Relaxed structures: AcBr2I

In AcBr2I, every Ac atom was replaced by Sc or Lu. Each began in the structure of AcBr2I, and the atoms and the lattice relaxed within its symmetry.

AcBr2I (Cmcm), relaxed in PBEsol (our DFT code):
{"group": "Cmcm", "cell": {"a": 4.716, "b": 11.996, "c": 9.309}, "sites": [["Ac", "4c", 0, 0.2613, 0.75], ["Br", "8f", 0, 0.1482, 0.0598], ["I", "4c", 0, 0.4412, 0.25]]}

AcBr2I (Cmcm), relaxed in OFR2 (VASP):
{"group": "Cmcm", "cell": {"a": 4.72, "b": 12.02, "c": 9.326}, "sites": [["Ac", "4c", 0, 0.2611, 0.75], ["Br", "8f", 0, 0.1486, 0.0599], ["I", "4c", 0, 0.4411, 0.25]]}

ScBr2I (Cmcm), unstable to distortion according to a learned potential, relaxed in r2SCAN (our DFT code):
{"group": "Cmcm", "cell": {"a": 3.631, "b": 13.467, "c": 11.17}, "sites": [["Br", "8f", 0, 0.1354, 0.0948], ["I", "4c", 0, 0.375, 0.25], ["Sc", "4c", 0, 0.292, 0.75]]}

ScBr2I (Cmcm), unstable to distortion according to a learned potential, relaxed in OFR2 (VASP):
{"group": "Cmcm", "cell": {"a": 3.598, "b": 12.989, "c": 10.747}, "sites": [["Br", "8f", 0, 0.1347, 0.0899], ["I", "4c", 0, 0.3815, 0.25], ["Sc", "4c", 0, 0.2903, 0.75]]}

LuBr2I (Cmcm), unstable to distortion according to a learned potential, relaxed in OFR2 (VASP):
{"group": "Cmcm", "cell": {"a": 3.873, "b": 13.717, "c": 9.102}, "sites": [["Br", "8f", 0, 0.1595, 0.0725], ["I", "4c", 0, 0.4198, 0.25], ["Lu", "4c", 0, 0.2433, 0.75]]}
